Computed properties of Pt3Te2 (R32)

This crystal was modelled from Pd3Te2 (R32) by replacing Pd by Pt.

Structure relaxed by r2SCAN in our DFT code. Relaxed separately: the hybrid HSE06 (our DFT code).

Computing times, on virtual CPUs of a shared AMD EPYC server
Method | k-points | One run
r2SCAN (our DFT code) | 9×9×9 | 90 s on 1 CPU
MS-B86bl (VASP) | 9×9×9 | not given
revTPSS (VASP) | 9×9×9 | not given
HSE06 (our DFT code) | 7×7×7 | 1.8 min on 4 CPUs
HISS (our DFT code) | 7×7×7 | 90 s on 4 CPUs
One run is the wall time to compute the 5-atom cell from scratch, at fixed geometry with those k-points, plus any analysis of its bands, orbitals and charges, which differs between methods.

The plasma energy is the unscreened one, from the bands' slopes on the Fermi surface, which was sampled on a fine grid of its own, and not on the k-mesh. It is not the plasmon's energy, which is shifted by transitions between bands. Among metals that have been measured, Drude fits to optical data mostly come within 10% of such values for simple and noble metals. They are up to about 40% lower for transition metals and their compounds, and lower still for strongly correlated ones. The mean over directions is a root mean square. Spin-orbit coupling can matter with Pt: in tests on metals with 5d elements, it lowered the plasma energy by 5% typically and 17% at most. The resistivity is only the part that phonons cause in a perfect, ordered crystal, by the Boltzmann equation with harmonic phonons and no thermal expansion. In tests, half of 74 compounds measured 1.1 to 2 times r2SCAN's value, or 1.2 to 2.1 times PBEsol's, in part from their defects. A quarter measured more, carbides often several times as much, and a few about a third less than was computed. Spin-orbit coupling is left out, and can matter with Pt: in tests with Ta, W, Re, Ir and Pt, leaving it out put the resistivity 4 to 36% low. The mean over directions is the inverse of the mean conductivity, and is near a polycrystal's value. HSE06 tends to make a metal's bands too wide and its moments too large, so a GGA is often nearer to measurement.

The crystal is trigonal (R32). Its primitive cell in fractional coordinates:
a, b, c = 4.738, 4.738, 4.738 Å; α, β, γ = 91.06°, 91.06°, 91.06°
Pt 0.2445 0.7555 0
Pt 0 0.2445 0.7555
Pt 0.7555 0 0.2445
Te 0.2682 0.2682 0.2682
Te 0.7318 0.7318 0.7318

Formation energy (eV/atom): r2SCAN gives −0.263, HSE06 gives −0.399
Volume per atom (Å³): r2SCAN gives 21.26, HSE06 gives 21.05
Resistivity from phonons at 300 K (mean over directions), in μΩ cm: r2SCAN gives 21.3
Drude plasma energy (mean over directions), in eV: r2SCAN gives 3.75

It has no band gap in r2SCAN. It has none in HSE06 or HISS either. Local-orbital PBEsol in the program CP2K disagrees on the formation energy, giving −0.080 eV/atom.

At 0 K, r2SCAN finds no imaginary vibration in a supercell of 135 atoms.